Relaxed structures: Ir3Co

Films of Ir3Co with (100) faces were cut to different thicknesses. Each has the bulk's composition, and bare surfaces. The in-plane lattice was held at the bulk's, and all atoms relaxed.

Ir3Co (I4/mmm), spin-polarized, relaxed in r2SCAN:
{"group": "I4/mmm", "cell": {"a": 3.804, "c": 7.493}, "sites": [["Co", "2a", 0, 0, 0], ["Ir", "2b", 0, 0, 0.5], ["Ir", "4d", 0, 0.5, 0.25]]}

The (100) surface of Ir3Co (I4/mmm), 3.7 Å film, spin-polarized, relaxed in r2SCAN:
8
Lattice="3.8045 0 0 0 7.493 0 0 0 14.8727" pbc="T T F"
Co 1.902 3.747 6.463
Ir 0 1.753 6.58
Ir 0 5.74 6.58
Ir 1.902 0 6.683
Ir 0 3.747 8.19
Ir 1.902 1.993 8.293
Ir 1.902 5.5 8.293
Co 0 0 8.41

The (100) surface of Ir3Co (I4/mmm), 3.7 Å film, spin-polarized, relaxed in PBEsol:
8
Lattice="3.7453 0 0 0 7.5127 0 0 0 14.8727" pbc="T T F"
Ir 1.873 0 6.605
Ir 0 1.828 6.578
Co 1.873 3.756 6.616
Ir 0 5.685 6.578
Co 0 0 8.257
Ir 1.873 1.929 8.295
Ir 0 3.756 8.267
Ir 1.873 5.584 8.295

The (100) surface of Ir3Co (I4/mmm), 5.6 Å film, spin-polarized, relaxed in r2SCAN:
12
Lattice="3.8045 0 0 0 7.493 0 0 0 16.7453" pbc="T T F"
Ir 0 1.836 6.546
Co 1.902 3.747 6.51
Ir 0 5.657 6.546
Ir 1.902 0 6.577
Co 0 0 8.373
Ir 1.902 1.886 8.373
Ir 0 3.747 8.373
Ir 1.902 5.607 8.373
Ir 1.902 0 10.168
Ir 0 1.836 10.2
Co 1.902 3.747 10.236
Ir 0 5.657 10.2

The (100) surface of Ir3Co (I4/mmm), 5.6 Å film, spin-polarized, relaxed in PBEsol (doubtful):
12
Lattice="3.7453 0 0 0 7.5127 0 0 0 16.7453" pbc="T T F"
Ir 1.873 0 6.592
Ir 0 1.852 6.562
Co 1.873 3.756 6.609
Ir 0 5.661 6.562
Co 0 0 8.373
Ir 1.873 1.903 8.373
Ir 0 3.756 8.373
Ir 1.873 5.61 8.373
Co 1.873 3.756 10.136
Ir 1.873 0 10.154
Ir 0 1.852 10.184
Ir 0 5.661 10.184

The (100) surface of Ir3Co (I4/mmm), 7.5 Å film, spin-polarized, relaxed in r2SCAN:
16
Lattice="3.8045 0 0 0 7.493 0 0 0 18.618" pbc="T T F"
Ir 0 1.825 6.531
Co 1.902 3.747 6.499
Ir 0 5.668 6.531
Ir 1.902 0 6.563
Ir 1.902 1.871 8.34
Ir 0 3.747 8.329
Ir 1.902 5.622 8.34
Co 0 0 8.35
Ir 1.902 0 10.289
Ir 0 1.875 10.278
Co 1.902 3.747 10.268
Ir 0 5.618 10.278
Co 0 0 12.119
Ir 1.902 1.921 12.087
Ir 0 3.747 12.055
Ir 1.902 5.572 12.087

The (100) surface of Ir3Co (I4/mmm), 7.5 Å film, spin-polarized, relaxed in PBEsol:
16
Lattice="3.7453 0 0 0 7.5127 0 0 0 18.618" pbc="T T F"
Ir 1.873 0 6.601
Ir 0 1.845 6.556
Co 1.873 3.756 6.595
Ir 0 5.668 6.556
Co 0 0 8.347
Ir 0 3.756 8.325
Ir 1.873 1.89 8.356
Ir 1.873 5.623 8.356
Ir 1.873 0 10.293
Ir 0 1.866 10.262
Co 1.873 3.756 10.271
Ir 0 5.646 10.262
Co 0 0 12.023
Ir 0 3.756 12.017
Ir 1.873 1.912 12.062
Ir 1.873 5.601 12.062
